Computed properties of WMn2 (P63/mmc)

WMn2 was built from TiFe2 (P63/mmc) by replacing Ti by W, then replacing Fe by Mn.

Method
PBEsol: plane-wave DFT (VASP), gave the structure
MACE-MPA-0: machine-learned potential, relaxed for itself

Computing times, on virtual CPUs of a shared server
Method | k-points | One run
PBEsol (VASP) | 9×9×5 | 1.8 min on 6 CPUs
r2SCAN (VASP) | 9×9×5 | 7.2 min on 2 CPUs
MACE-MPA-0 | n/a | under 1 s on 1 CPU
One run is the wall time to compute the 12-atom cell from scratch, at fixed geometry with those k-points, plus any analysis of its bands, orbitals and charges, which differs between methods.

The density of states is a broadened average over interpolated bands, and can be 20% or more from the value at the Fermi level itself. The properties listed below are for a state with no moment on Mn. The formation energy's elemental references include antiferromagnetic fcc Mn.

Properties
Property | Method and value
Formation energy (eV/atom) | PBEsol gives −0.149, MACE-MPA-0 gives −0.145
Volume per atom (Å³) | PBEsol gives 12.01, MACE-MPA-0 gives 12.52
Bulk modulus (GPa) | MACE-MPA-0 gives 227
Density of states within 0.4 eV of E_F (states/eV per atom) | PBEsol gives 1.21

It has no band gap in PBEsol, and the states at the Fermi level are mainly Mn d and W d.

Stability
At 0 K, MACE-MPA-0 finds no imaginary vibration in a supercell of 48 atoms.

Structure
data_WMn2
_symmetry_space_group_name_H-M 'P63/mmc'
_symmetry_Int_Tables_number 194
_cell_length_a 4.656
_cell_length_b 4.656
_cell_length_c 7.675
_cell_angle_alpha 90
_cell_angle_beta 90
_cell_angle_gamma 120
loop_
_atom_site_label
_atom_site_fract_x
_atom_site_fract_y
_atom_site_fract_z
W1 0.3333 0.6667 0.0652
Mn1 0.344 0.172 0.25
Mn2 0 0 0